Computed properties of Ti5WCu2 (I4/mmm)

Ti5WCu2 was built from Ti5WZn2 (I4/mmm) by replacing Zn by Cu.

The DFT code relaxed the cell in r2SCAN, with the DFT code's soft PAW datasets, plane waves to 500 eV, Gaussian smearing of 0.1 eV. A copy was also relaxed with PBEsol.

Computing times, on virtual CPUs of a shared AMD EPYC server
Method | k-points | One run
r2SCAN | 8×8×8 | 62 s on 1 CPU
PBEsol | 8×8×8 | 33 s on 1 CPU
r2SCAN+SOC | 8×8×8 | 66 s on 2 CPUs
One run is the wall time to compute the 8-atom cell from scratch, at fixed geometry with those k-points, plus any analysis of its bands, orbitals and charges, which differs between methods.

The resistivity is only the part that phonons cause in a perfect, ordered crystal, by the Boltzmann equation with harmonic phonons and no thermal expansion. In tests, half of 74 compounds measured 1.1 to 2 times r2SCAN's value, or 1.2 to 2.1 times PBEsol's, in part from their defects. A quarter measured more, carbides often several times as much, and a few about a third less than was computed. Spin-orbit coupling is left out, and can matter with W: in tests with Ta, W, Re, Ir and Pt, leaving it out put the resistivity 4 to 36% low. With a mean free path under about 3 nm a real metal's resistivity begins to saturate. That is left out, and may be why PBEsol puts titanium's and vanadium's about 25% high. The mean over directions is the inverse of the mean conductivity, and is near a polycrystal's value.

data_Ti5WCu2
_symmetry_space_group_name_H-M 'I4/mmm'
_symmetry_Int_Tables_number 139
_cell_length_a 4.422
_cell_length_b 4.422
_cell_length_c 12.559
_cell_angle_alpha 90
_cell_angle_beta 90
_cell_angle_gamma 90
loop_
_atom_site_label
_atom_site_fract_x
_atom_site_fract_y
_atom_site_fract_z
Ti1 0 0 0
Ti2 0 0.5 0.1274
Cu1 0 0 0.2487
W1 0 0 0.5

Property | r2SCAN | PBEsol
Formation energy (eV/atom) | −0.028 | −0.047
Volume per atom (Å³) | 15.35 | 14.95
Resistivity from phonons at 300 K (mean over directions), in μΩ cm | n/a | 63.5
Bulk modulus (GPa) | n/a | 147

It has no band gap in r2SCAN, and the states at the Fermi level are mainly Ti d. The hybrid HSE06 in a DFT program has no result, as it relaxes the crystal to another structure.

At 0 K, r2SCAN finds an imaginary vibration in a supercell of 216 atoms, which may only come from too few k-points, though PBEsol finds no imaginary vibration in a supercell of 216 atoms.